Relaxed structures: TiO2

Biaxial strain was applied to TiO2 in the (0001) plane. Positive strain is tensile. The atoms and the rest of the lattice relaxed, so that the only stress is the imposed one.

TiO2 (P3221), -0.8% biaxial strain in the (0001) plane, relaxed in PBEsol (VASP):
{"group": "P3_221", "cell": {"a": 5.667, "c": 6.34}, "sites": [["O", "6c", 0.2072, 0.7833, 0.5035], ["Ti", "3a", 0, 0.4975, "1/3"]]}

TiO2 (P3221), +0.8% biaxial strain in the (0001) plane, relaxed in PBEsol (VASP):
{"group": "P3_221", "cell": {"a": 5.758, "c": 6.207}, "sites": [["O", "6c", 0.2104, 0.7838, 0.5022], ["Ti", "3a", 0, 0.4984, "1/3"]]}

TiO2 (P3221), +1.6% biaxial strain in the (0001) plane, relaxed in PBEsol (VASP):
{"group": "P3_221", "cell": {"a": 5.804, "c": 6.14}, "sites": [["O", "6c", 0.2122, 0.7843, 0.5014], ["Ti", "3a", 0, 0.499, "1/3"]]}

TiO2 (P3221), +1.6% biaxial strain in the (0001) plane, other dimensions held, relaxed in PBEsol (VASP):
{"group": "P3_221", "cell": {"a": 5.804, "c": 6.274}, "sites": [["O", "6c", 0.2157, 0.7841, 0.5], ["Ti", "3a", 0, 0.4999, "1/3"]]}
